Relaxed structures: Au

In pure Au, every Au atom was replaced by Fe, Cu or Pd. Each began in the structure of Au, and the atoms and the lattice relaxed within its symmetry.

Au (Fm-3m), relaxed in rVV10 (VASP):
{"group": "Fm-3m", "cell": {"a": 4.211}, "sites": [["Au", "4a", 0, 0, 0]]}

Fe (Fm-3m), relaxed in r2SCAN+SOC (VASP) (doubtful):
{"group": "Fm-3m", "cell": {"a": 3.412}, "sites": [["Fe", "4a", 0, 0, 0]]}

Pd (Fm-3m), relaxed in rVV10 (VASP):
{"group": "Fm-3m", "cell": {"a": 3.98}, "sites": [["Pd", "4a", 0, 0, 0]]}
